Relaxed structures: LiMoOsAl

Films of LiMoOsAl with (110) faces were cut to different thicknesses. Each has the bulk's composition, and bare surfaces. The in-plane lattice was held at the bulk's, and all atoms relaxed.

The (110) surface of LiMoOsAl (F-43m), 4.3 Å film, relaxed in r2SCAN:
8
Lattice="6.0391 0 0 0 4.2703 0 0 0 15.1263" pbc="T T F"
Li 3.076 2.135 5.432
Al 1.546 0 6.51
Os 5.916 2.135 6.497
Mo 4.56 0 6.828
Mo 1.54 2.135 8.299
Os 2.896 0 8.629
Al 4.566 2.135 8.616
Li 0.056 0 9.695

The (110) surface of LiMoOsAl (F-43m), 4.3 Å film, relaxed in PBEsol:
8
Lattice="6.014 0 0 0 4.2525 0 0 0 15.1263" pbc="T T F"
Li 3.081 2.126 5.484
Al 1.517 0 6.508
Os 5.883 2.126 6.497
Mo 4.554 0 6.849
Mo 1.547 2.126 8.277
Os 2.876 0 8.629
Al 4.524 2.126 8.619
Li 0.074 0 9.642

The (110) surface of LiMoOsAl (F-43m), 4.3 Å film, relaxed in r2SCAN+SOC:
8
Lattice="6.0392 0 0 0 4.2704 0 0 0 15.1263" pbc="T T F"
Li 3.08 2.135 5.425
Al 1.541 0 6.51
Os 5.916 2.135 6.492
Mo 4.561 0 6.83
Mo 1.541 2.135 8.296
Os 2.896 0 8.634
Al 4.561 2.135 8.616
Li 0.061 0 9.701

The (110) surface of LiMoOsAl (F-43m), 6.4 Å film, relaxed in r2SCAN:
12
Lattice="6.0391 0 0 0 4.2703 0 0 0 17.2526" pbc="T T F"
Li 2.886 2.135 5.501
Al 1.485 0 6.532
Mo 4.598 0 6.588
Os 6.006 2.135 6.645
Li 0.058 0 8.626
Os 3.103 0 8.626
Mo 1.606 2.135 8.626
Al 4.537 2.135 8.626
Os 6.006 2.135 10.608
Al 1.485 0 10.72
Mo 4.598 0 10.664
Li 2.886 2.135 11.751

The (110) surface of LiMoOsAl (F-43m), 6.4 Å film, relaxed in PBEsol:
12
Lattice="6.014 0 0 0 4.2525 0 0 0 17.2526" pbc="T T F"
Li 2.891 2.126 5.585
Al 1.473 0 6.534
Mo 4.581 0 6.599
Os 5.977 2.126 6.656
Li 0.061 0 8.626
Os 3.082 0 8.626
Mo 1.604 2.126 8.626
Al 4.499 2.126 8.626
Os 5.977 2.126 10.596
Al 1.473 0 10.718
Mo 4.581 0 10.654
Li 2.891 2.126 11.668

The (110) surface of LiMoOsAl (F-43m), 6.4 Å film, relaxed in r2SCAN+SOC:
12
Lattice="6.0392 0 0 0 4.2704 0 0 0 17.2526" pbc="T T F"
Li 2.886 2.135 5.496
Al 1.486 0 6.531
Mo 4.597 0 6.587
Os 6.009 2.135 6.644
Li 0.057 0 8.626
Os 3.103 0 8.626
Mo 1.606 2.135 8.626
Al 4.534 2.135 8.626
Os 6.009 2.135 10.609
Al 1.486 0 10.722
Mo 4.597 0 10.666
Li 2.886 2.135 11.757

The (110) surface of LiMoOsAl (F-43m), 8.5 Å film, relaxed in r2SCAN:
16
Lattice="6.0391 0 0 0 4.2703 0 0 0 19.379" pbc="T T F"
Li 2.91 2.135 5.482
Al 1.489 0 6.507
Mo 4.561 0 6.642
Os 5.989 2.135 6.626
Mo 1.581 2.135 8.517
Os 3.057 0 8.629
Al 4.538 2.135 8.623
Li 0.032 0 8.69
Li 3.052 2.135 10.689
Al 1.519 0 10.756
Os 0.037 2.135 10.75
Mo 4.6 0 10.862
Mo 1.541 2.135 12.737
Os 2.969 0 12.753
Al 4.509 2.135 12.872
Li 5.929 0 13.896

The (110) surface of LiMoOsAl (F-43m), 8.5 Å film, relaxed in PBEsol:
16
Lattice="6.014 0 0 0 4.2525 0 0 0 19.379" pbc="T T F"
Li 2.913 2.126 5.548
Al 1.476 0 6.517
Os 5.962 2.126 6.639
Mo 4.543 0 6.658
Mo 1.576 2.126 8.521
Os 3.042 0 8.64
Al 4.511 2.126 8.627
Li 0.033 0 8.698
Os 0.035 2.126 10.739
Li 3.04 2.126 10.681
Al 1.504 0 10.752
Mo 4.583 0 10.858
Os 2.955 0 12.74
Mo 1.536 2.126 12.721
Al 4.483 2.126 12.862
Li 5.92 0 13.831

The (110) surface of LiMoOsAl (F-43m), 8.5 Å film, relaxed in r2SCAN+SOC:
16
Lattice="6.0392 0 0 0 4.2704 0 0 0 19.379" pbc="T T F"
Li 2.91 2.135 5.469
Al 1.49 0 6.508
Mo 4.558 0 6.64
Os 5.99 2.135 6.62
Mo 1.581 2.135 8.518
Os 3.057 0 8.631
Al 4.538 2.135 8.621
Li 0.032 0 8.69
Os 0.038 2.135 10.748
Li 3.052 2.135 10.689
Al 1.519 0 10.758
Mo 4.6 0 10.861
Mo 1.539 2.135 12.739
Os 2.971 0 12.759
Al 4.509 2.135 12.871
Li 5.929 0 13.91

The (110) surface of LiMoOsAl (F-43m), 10.6 Å film, relaxed in r2SCAN:
20
Lattice="6.0391 0 0 0 4.2703 0 0 0 21.5053" pbc="T T F"
Li 2.895 2.135 5.494
Al 1.474 0 6.502
Mo 4.566 0 6.612
Os 5.985 2.135 6.626
Mo 1.567 2.135 8.54
Os 3.059 0 8.62
Al 4.535 2.135 8.629
Li 0.048 0 8.667
Al 1.53 0 10.753
Mo 4.56 0 10.753
Os 0.021 2.135 10.753
Li 3.002 2.135 10.753
Li 0.048 0 12.839
Os 3.059 0 12.885
Al 4.535 2.135 12.876
Mo 1.567 2.135 12.966
Mo 4.566 0 14.893
Os 5.985 2.135 14.879
Al 1.474 0 15.004
Li 2.895 2.135 16.011

The (110) surface of LiMoOsAl (F-43m), 10.6 Å film, relaxed in PBEsol:
20
Lattice="6.014 0 0 0 4.2525 0 0 0 21.5053" pbc="T T F"
Li 2.899 2.126 5.58
Al 1.46 0 6.514
Mo 4.55 0 6.632
Os 5.958 2.126 6.645
Mo 1.562 2.126 8.549
Os 3.042 0 8.629
Al 4.508 2.126 8.641
Li 0.05 0 8.68
Al 1.526 0 10.753
Mo 4.539 0 10.753
Os 0.022 2.126 10.753
Li 2.988 2.126 10.753
Li 0.05 0 12.826
Os 3.042 0 12.877
Al 4.508 2.126 12.864
Mo 1.562 2.126 12.956
Mo 4.55 0 14.873
Os 5.958 2.126 14.86
Al 1.46 0 14.991
Li 2.899 2.126 15.925

The (110) surface of LiMoOsAl (F-43m), 10.6 Å film, relaxed in r2SCAN+SOC:
20
Lattice="6.0392 0 0 0 4.2704 0 0 0 21.5053" pbc="T T F"
Li 2.895 2.135 5.483
Al 1.475 0 6.502
Mo 4.563 0 6.612
Os 5.987 2.135 6.622
Mo 1.567 2.135 8.541
Os 3.059 0 8.621
Al 4.535 2.135 8.627
Li 0.048 0 8.666
Al 1.531 0 10.753
Mo 4.559 0 10.753
Os 0.022 2.135 10.753
Li 3.003 2.135 10.753
Li 0.048 0 12.839
Os 3.059 0 12.884
Al 4.535 2.135 12.878
Mo 1.567 2.135 12.965
Mo 4.563 0 14.893
Os 5.987 2.135 14.884
Al 1.475 0 15.003
Li 2.895 2.135 16.022
